Relaxed structures: Ti8C2N3

Hydrostatic pressure was applied to Ti8C2N3. The atoms and the lattice relaxed at each pressure.

Ti8C2N3 (C2/m), at 3 GPa, relaxed in r2SCAN (VASP):
{"group": "C2/m", "cell": {"a": 10.446, "b": 6.02, "c": 5.15, "beta": 109.94}, "sites": [["C", "4i", 0.248, 0.5, 0.489], ["N", "2a", 0, 0, 0], ["N", "4h", 0, 0.2503, 0.5], ["Ti", "4i", 0.119, 0, 0.7442], ["Ti", "4i", 0.1232, 0.5, 0.7313], ["Ti", "8j", 0.1244, 0.2417, 0.2596]]}

Ti8C2N3 (C2/m), at 3 GPa, relaxed in PBEsol (VASP):
{"group": "C2/m", "cell": {"a": 10.361, "b": 5.975, "c": 5.107, "beta": 109.94}, "sites": [["C", "4i", 0.248, 0.5, 0.4888], ["N", "2a", 0, 0, 0], ["N", "4h", 0, 0.2507, 0.5], ["Ti", "4i", 0.1184, 0, 0.7434], ["Ti", "4i", 0.1232, 0.5, 0.7321], ["Ti", "8j", 0.1242, 0.2416, 0.2599]]}

Ti8C2N3 (C2/m), at 6 GPa, relaxed in r2SCAN (VASP):
{"group": "C2/m", "cell": {"a": 10.399, "b": 5.993, "c": 5.123, "beta": 109.93}, "sites": [["C", "4i", 0.2481, 0.5, 0.4899], ["N", "2a", 0, 0, 0], ["N", "4h", 0, 0.2505, 0.5], ["Ti", "4i", 0.1194, 0, 0.7446], ["Ti", "4i", 0.1233, 0.5, 0.7332], ["Ti", "8j", 0.1244, 0.2423, 0.2588]]}

Ti8C2N3 (C2/m), at 6 GPa, relaxed in PBEsol (VASP):
{"group": "C2/m", "cell": {"a": 10.316, "b": 5.949, "c": 5.08, "beta": 109.94}, "sites": [["C", "4i", 0.2481, 0.5, 0.4896], ["N", "2a", 0, 0, 0], ["N", "4h", 0, 0.2509, 0.5], ["Ti", "4i", 0.1188, 0, 0.7439], ["Ti", "4i", 0.1234, 0.5, 0.7341], ["Ti", "8j", 0.1242, 0.2422, 0.259]]}

Ti8C2N3 (C2/m), at 12 GPa, relaxed in r2SCAN (VASP):
{"group": "C2/m", "cell": {"a": 10.313, "b": 5.943, "c": 5.074, "beta": 109.91}, "sites": [["C", "4i", 0.2482, 0.5, 0.4914], ["N", "2a", 0, 0, 0], ["N", "4h", 0, 0.2507, 0.5], ["Ti", "4i", 0.12, 0, 0.7454], ["Ti", "4i", 0.1236, 0.5, 0.7367], ["Ti", "8j", 0.1244, 0.2433, 0.2574]]}

Ti8C2N3 (C2/m), at 12 GPa, relaxed in PBEsol (VASP):
{"group": "C2/m", "cell": {"a": 10.231, "b": 5.899, "c": 5.032, "beta": 109.91}, "sites": [["C", "4i", 0.2482, 0.5, 0.4913], ["N", "2a", 0, 0, 0], ["N", "4h", 0, 0.2511, 0.5], ["Ti", "4i", 0.1195, 0, 0.7447], ["Ti", "4i", 0.1236, 0.5, 0.7375], ["Ti", "8j", 0.1242, 0.2433, 0.2576]]}
